Orthorhombic La2Zr2BiPb from first principles

This crystal was built from ScZrBi (P4/nmm) by replacing Sc by La, then replacing 50% of the Bi by Pb in an ordered pattern.

We optimised the atoms and lattice with plane-wave r2SCAN, keeping the symmetry. For comparison we relaxed it with the hybrid HSE06, PBEsol and the machine-learned potential PET-MAD-S 1.6.

Computing times, on virtual CPUs of a shared Intel Xeon server
Method | k-points | One run
r2SCAN | 5×5×5 | 2.7 min on 2 CPUs
PBEsol | 5×5×5 | 2.2 min on 2 CPUs
r2SCAN+SOC | 5×5×5 | 13 min on 6 CPUs
HSE06 | 5×5×5 | 4.7 min on 16 CPUs
PET-MAD-S 1.6 | n/a | under 1 s on 1 CPU
One run is the wall time to compute the 12-atom cell from scratch, at fixed geometry with those k-points, plus any analysis of its bands, orbitals and charges, which differs between methods.

HSE06 tends to make a metal's bands too wide and its moments too large, so a GGA is often nearer to measurement. The density of states is a broadened average over interpolated bands, and can be 20% or more from the value at the Fermi level itself.

The crystal is orthorhombic, Imma (No. 74), with a = 6.396 Å, b = 6.399 Å, c = 17.480 Å. Its sites are La 4e (0, 1/4, 0.5776), 4e (0, 1/4, 0.0789); Zr 8g (1/4, 0.002, 1/4); Pb 4e (0, 1/4, 0.3759); Bi 4e (0, 3/4, 0.1251).

At 0 K, r2SCAN finds no imaginary vibration at the zone centre. Its r2SCAN energy of mixing from LaZrBi and LaZrPb in the P4/nmm structure is −4 meV/atom.

Property | r2SCAN | HSE06 | PBEsol | PET-MAD-S 1.6
Formation energy (eV/atom) | −0.633 | −0.645 | −0.527 | −0.653
Volume per atom (Å³) | 29.81 | 29.56 | 28.56 | 29.48
Bulk modulus (GPa) | n/a | n/a | 68 | 59
Density of states within 0.4 eV of E_F (states/eV per atom) | 1.00 | 0.79 | 1.13 | n/a
Shear modulus (GPa) | n/a | n/a | 24 | 27
Debye temperature from elasticity (K) | n/a | n/a | 183 | 197

It has no band gap in r2SCAN, and the states at the Fermi level are mainly La d and Zr d. It has none in HSE06 either.